Relaxed structures: Zn4SnSiO8

One point defect at a time was put into Zn4SnSiO8: O vacancy (next to 1 Si); Zn vacancy; Cu interstitial. The perfect cell has 28 atoms. Its lattice was held, and the atoms relaxed.

A neutral O vacancy (next to 1 Si) in Zn4SnSiO8 (I-4), 28-atom cell, relaxed in PBEsol:
27
Lattice="3.7407 5.6088 0 -4.2062 2.8052 5.0559 4.2062 -2.8052 5.0559" pbc="T T T"
O 2.163 1.308 1.19
O 4.491 4.045 1.644
Zn 2.86 5.208 2.061
Si -1.153 2.765 2.495
Si 4.894 2.743 2.591
Zn 1.915 1.85 3.039
O 0.264 2.895 3.382
O -2.355 2.507 3.623
O 3.66 2.558 3.681
O 2.35 5.282 3.94
O 1.648 0.159 3.956
O -0.624 5.796 4.07
Zn 3.014 -1.104 4.525
Zn 0.704 4.468 4.496
Sn 0.112 0.117 5.144
Zn -2.198 2.275 5.578
Zn 3.898 2.319 5.681
O 5.675 1.567 6.057
O -0.406 1.729 6.106
O 3.922 4.162 6.306
O 3.291 -1.321 6.497
O 2.627 1.243 6.642
Zn 0.574 3.159 6.939
Zn 3.822 4.651 8.16
O 2.129 5.696 8.448
O 0.412 2.469 8.789
Sn 1.874 2.786 10.04

A neutral Cu interstitial in Zn4SnSiO8 (I-4), 28-atom cell, relaxed in PBEsol:
29
Lattice="3.7407 5.6088 0 -4.2062 2.8052 5.0559 4.2062 -2.8052 5.0559" pbc="T T T"
O 1.496 4.323 1.199
O 4.54 4.139 1.524
Zn 3.003 5.242 1.977
Zn 1.71 1.972 2.773
O 3.539 2.597 3.377
O 0.134 2.963 3.387
O -2.439 2.556 3.628
O 2.193 5.28 3.755
O 1.563 0.285 3.891
Zn 2.856 -1.059 4.536
Zn 0.576 4.534 4.556
Cu 3.098 1.673 4.92
Sn 3.68 5.573 4.976
Zn -2.115 2.402 5.557
O -0.479 1.541 6.054
O -2.011 4.238 6.069
O 4.176 4.335 6.388
O 3.296 -1.27 6.476
O 1.026 4.381 6.45
O 2.53 1.275 6.682
Zn 4.217 2.509 6.923
Zn 0.875 2.491 6.974
Si 0.659 5.614 7.502
Si 2.953 -0.088 7.574
Zn 3.69 4.985 8.159
O 1.959 5.742 8.529
O 0.291 2.418 8.804
O 3.528 3.044 8.797
Sn 1.829 2.958 9.915
